Relaxed structures: Ba2NbIrO6

In Ba2NbIrO6, every Ba atom was replaced by Ca, Sr or Pb. Each began in the structure of Ba2NbIrO6, and the atoms and the lattice relaxed within its symmetry.

Ba2NbIrO6 (Fm-3m), relaxed in LDA (VASP):
{"group": "Fm-3m", "cell": {"a": 8.001}, "sites": [["Ba", "8c", 0.25, 0.25, 0.25], ["Ir", "4a", 0, 0, 0], ["Nb", "4b", 0, 0, 0.5], ["O", "24e", 0, 0, 0.2532]]}

Ba2NbIrO6 (Fm-3m), relaxed in HSE06 (VASP):
{"group": "Fm-3m", "cell": {"a": 8.089}, "sites": [["Ba", "8c", 0.25, 0.25, 0.25], ["Ir", "4a", 0, 0, 0], ["Nb", "4b", 0, 0, 0.5], ["O", "24e", 0, 0, 0.2555]]}

Ba2NbIrO6 (Fm-3m), relaxed in BLYP (SIESTA):
{"group": "Fm-3m", "cell": {"a": 8.297}, "sites": [["Ba", "8c", 0.25, 0.25, 0.25], ["Ir", "4a", 0, 0, 0], ["Nb", "4b", 0, 0, 0.5], ["O", "24e", 0, 0, 0.2548]]}

Ca2NbIrO6 (Fm-3m), unstable to distortion according to a learned potential, relaxed in r2SCAN (VASP):
{"group": "Fm-3m", "cell": {"a": 7.91}, "sites": [["Ca", "8c", 0.25, 0.25, 0.25], ["Ir", "4a", 0, 0, 0], ["Nb", "4b", 0, 0, 0.5], ["O", "24e", 0, 0, 0.253]]}

Ca2NbIrO6 (Fm-3m), unstable to distortion according to a learned potential, relaxed in HSE06 (VASP):
{"group": "Fm-3m", "cell": {"a": 7.886}, "sites": [["Ca", "8c", 0.25, 0.25, 0.25], ["Ir", "4a", 0, 0, 0], ["Nb", "4b", 0, 0, 0.5], ["O", "24e", 0, 0, 0.2538]]}

Sr2NbIrO6 (Fm-3m), unstable to distortion according to a learned potential, relaxed in r2SCAN (VASP):
{"group": "Fm-3m", "cell": {"a": 7.995}, "sites": [["Ir", "4a", 0, 0, 0], ["Nb", "4b", 0, 0, 0.5], ["O", "24e", 0, 0, 0.2537], ["Sr", "8c", 0.25, 0.25, 0.25]]}

Sr2NbIrO6 (Fm-3m), unstable to distortion according to a learned potential, relaxed in HSE06 (VASP):
{"group": "Fm-3m", "cell": {"a": 7.967}, "sites": [["Ir", "4a", 0, 0, 0], ["Nb", "4b", 0, 0, 0.5], ["O", "24e", 0, 0, 0.2545], ["Sr", "8c", 0.25, 0.25, 0.25]]}

Pb2NbIrO6 (Fm-3m), unstable to distortion according to a learned potential, relaxed in LDA (VASP):
{"group": "Fm-3m", "cell": {"a": 7.926}, "sites": [["Ir", "4a", 0, 0, 0], ["Nb", "4b", 0, 0, 0.5], ["O", "24e", 0, 0, 0.2519], ["Pb", "8c", 0.25, 0.25, 0.25]]}

Pb2NbIrO6 (Fm-3m), unstable to distortion according to a learned potential, relaxed in HSE06 (VASP):
{"group": "Fm-3m", "cell": {"a": 8.003}, "sites": [["Ir", "4a", 0, 0, 0], ["Nb", "4b", 0, 0, 0.5], ["O", "24e", 0, 0, 0.2543], ["Pb", "8c", 0.25, 0.25, 0.25]]}

Pb2NbIrO6 (Fm-3m), unstable to distortion according to a learned potential, relaxed in BLYP (SIESTA):
{"group": "Fm-3m", "cell": {"a": 8.198}, "sites": [["Ir", "4a", 0, 0, 0], ["Nb", "4b", 0, 0, 0.5], ["O", "24e", 0, 0, 0.2532], ["Pb", "8c", 0.25, 0.25, 0.25]]}

Pb2NbIrO6 (Fm-3m), held on the lattice of Ba2NbIrO6, relaxed in PBEsol (Quantum ESPRESSO):
{"group": "Fm-3m", "cell": {"a": 8.068}, "sites": [["Ir", "4a", 0, 0, 0], ["Nb", "4b", 0, 0, 0.5], ["O", "24e", 0, 0, 0.2522], ["Pb", "8c", 0.25, 0.25, 0.25]]}

Pb2NbIrO6 (Fm-3m), held on the lattice of Ba2NbIrO6, relaxed in r2SCAN (VASP):
{"group": "Fm-3m", "cell": {"a": 8.124}, "sites": [["Ir", "4a", 0, 0, 0], ["Nb", "4b", 0, 0, 0.5], ["O", "24e", 0, 0, 0.2539], ["Pb", "8c", 0.25, 0.25, 0.25]]}

Pb2NbIrO6 (Fm-3m), held on the lattice of Ba2NbIrO6, relaxed in HSE06 (VASP):
{"group": "Fm-3m", "cell": {"a": 8.089}, "sites": [["Ir", "4a", 0, 0, 0], ["Nb", "4b", 0, 0, 0.5], ["O", "24e", 0, 0, 0.2548], ["Pb", "8c", 0.25, 0.25, 0.25]]}
